Magnetic moments of NaMnOF3 (P21)

The starting structure is that of LiVOF3 (P21), with V replaced by Mn, and Li replaced by Na.

Method
VASP relaxed the atoms and the lattice in PBE+U, with PBE PAW potentials (O, F, Na_pv, Mn_pv), a 520 eV cutoff, Gaussian smearing of 0.05 eV, U = 3.9 eV on Mn d and 5×5×4 k-points along the computed cell's own vectors. r2SCAN was run once at that geometry, with no U, from the same starting spins. The spins are collinear and spin–orbit coupling is left out, so no moment has an orbital part. An atom's moment is the part within a sphere round it, so the atoms' moments needn't add up to the cell's. In a test, such moments on V to Ni lay typically 0.2 to 0.4 μB from measured ordered moments. In a test, a search of spin orders like the one below ended with antiparallel spins for three in four known antiferromagnets, and with parallel ones for seven in eight ferromagnets.

Computing times, on virtual CPUs of a shared Intel Xeon server
Method | k-points | Work | Runs | Total CPU time
PBE+U (VASP) | 5×5×4 | 1 cell of 12 atoms, relaxed | 17 | 5.1 h
r2SCAN (VASP) | 5×5×4 | 1 cell of 12 atoms, fixed geometry | 1 | 32 min
A total includes any relaxation, mostly from another method's geometry, and further runs for band edges, spin states, other properties or references, whose cells and meshes can differ.

The atoms moved far, or the cell changed much in shape, as it relaxed. So its bonds may not be those of the starting structure. The PBE+U formation energy is against the pure elements, each relaxed by the same method but with no U on Mn. It includes the fitted corrections of Wang et al. (2021) that the Materials Project uses: −0.687 eV for each O, −0.462 eV for each F and −1.668 eV for each Mn. In a test on known compounds, such values lay typically 0.05 eV per atom from measured enthalpies, and over 0.18 in one case of ten. It doesn't show whether the crystal is stable against other compounds.

Structure
The crystal is monoclinic, P21 (No. 4), with a = 5.382 Å, b = 4.844 Å, c = 5.825 Å, β = 104.1°. These and the sites are of the conventional cell, and the computed one has 12 atoms.

Element | Site | Position | Spin moment in PBE+U (μB) | Spin moment in r2SCAN (μB)
O | 2a | 0.5036, 0.8503, 0.1209 | −0.19 | −0.05
F | 2a | 0.8472, 0.2129, 0.3025 | 0.00 | 0.02
F | 2a | 0.0034, 0.7909, 0.1006 | 0.00 | 0.02
F | 2a | 0.3575, 0.4241, 0.3005 | −0.01 | 0.02
Na | 2a | 0.2530, 0.0205, 0.4455 | 0.00 | 0.00
Mn | 2a | 0.7209, 0.0699, 0.0029 | 3.17 | 2.93

Results
Net spin moment of the 12-atom cell: PBE+U gives 6.00 μB, r2SCAN gives 6.00 μB
Formation energy: PBE+U gives −2.525 eV/atom
Volume: PBE+U gives 12.27 Å³ per atom

In PBE+U the state given has parallel spins, and a gap at the computed k-points. Its spins started with sizes of 5 μB on Mn. The crystal was first relaxed from a start with parallel spins, and two other patterns of signs were then tried at that geometry. The first state is the one given. The nearest other had antiparallel spins that cancel, and lay within 1 meV per atom of Mn of it, above or below. So small a difference leaves the true order open. The relaxation kept the symmetry of the atoms and their starting spins. Any distortions of under 0.02 Å were then averaged out.